Relaxed structures: BeO

In BeO, every O atom was replaced by S or Se. Each began in the structure of BeO, and the atoms and the lattice relaxed within its symmetry.

BeO (P42/mnm), relaxed in N12 (VASP):
{"group": "P4_2/mnm", "cell": {"a": 4.587, "c": 2.677}, "sites": [["Be", "4f", 0.173, 0.173, 0], ["O", "4g", 0.1885, 0.8115, 0]]}

BeO (P42/mnm), relaxed in LDA (Quantum ESPRESSO):
{"group": "P4_2/mnm", "cell": {"a": 4.562, "c": 2.664}, "sites": [["Be", "4f", 0.1731, 0.1731, 0], ["O", "4g", 0.189, 0.811, 0]]}

BeS (P42/mnm), relaxed in N12 (VASP):
{"group": "P4_2/mnm", "cell": {"a": 5.809, "c": 3.41}, "sites": [["Be", "4f", 0.1674, 0.1674, 0], ["S", "4g", 0.1918, 0.8082, 0]]}

BeS (P42/mnm), relaxed in LDA (Quantum ESPRESSO):
{"group": "P4_2/mnm", "cell": {"a": 5.815, "c": 3.412}, "sites": [["Be", "4f", 0.1687, 0.1687, 0], ["S", "4g", 0.1917, 0.8083, 0]]}

BeSe (P42/mnm), relaxed in N12 (VASP):
{"group": "P4_2/mnm", "cell": {"a": 6.179, "c": 3.62}, "sites": [["Be", "4f", 0.168, 0.168, 0], ["Se", "4g", 0.1911, 0.8089, 0]]}
